Magnetic moments of Lu4MnGa12 (Im-3m)

The starting structure is that of Lu4NiGa12 (Im-3m), with Ni replaced by Mn.

VASP relaxed the atoms and the lattice in PBE, with PBE PAW potentials (Mn_pv, Ga_d, Lu_3), a 520 eV cutoff, Gaussian smearing of 0.1 eV and 5×5×5 k-points along the computed cell's own vectors. The spins are collinear and spin–orbit coupling is left out, so no moment has an orbital part. An atom's moment is the part within a sphere round it, so the atoms' moments needn't add up to the cell's. In a test, such moments on V to Ni lay typically 0.2 to 0.4 μB from measured ordered moments.

Computing times, on virtual CPUs of a shared Intel Xeon server
Method | k-points | Work | Runs | Total CPU time
PBE (VASP) | 5×5×5 | 1 cell of 17 atoms, relaxed | 2 | 48 min
A total includes any relaxation, mostly from another method's geometry, and further runs for band edges, spin states, other properties or references, whose cells and meshes can differ.

The PBE formation energy is against the pure elements, each relaxed by the same method, and has no fitted corrections. In a test on known compounds, such values lay typically 0.05 eV per atom from measured enthalpies, and over 0.18 in one case of ten. It doesn't show whether the crystal is stable against other compounds.

Property | Method and value
Net spin moment of the 17-atom cell | PBE gives 2.10 μB
Formation energy | PBE gives −0.472 eV/atom
Volume | PBE gives 18.27 Å³ per atom

In PBE the state given has parallel spins, and no gap or one of under 0.1 eV. Its spins started with sizes of 4 μB on Mn. The crystal was relaxed from a start with parallel spins. No other order was tried, so the true one is left open. The relaxation kept the symmetry of the atoms and their starting spins. Any distortions of under 0.02 Å were then averaged out.

The crystal is cubic, Im-3m (No. 229), with a = 8.532 Å. These and the sites are of the conventional cell, and the computed one has 17 atoms.

Element | Site | Position | Spin moment in PBE (μB)
Mn | 2a | 0, 0, 0 | 2.25
Ga | 12d | 0, 1/4, 1/2 | 0.00
Ga | 12e | 0, 0, 0.2875 | −0.02
Lu | 8c | 1/4, 1/4, 1/4 | −0.02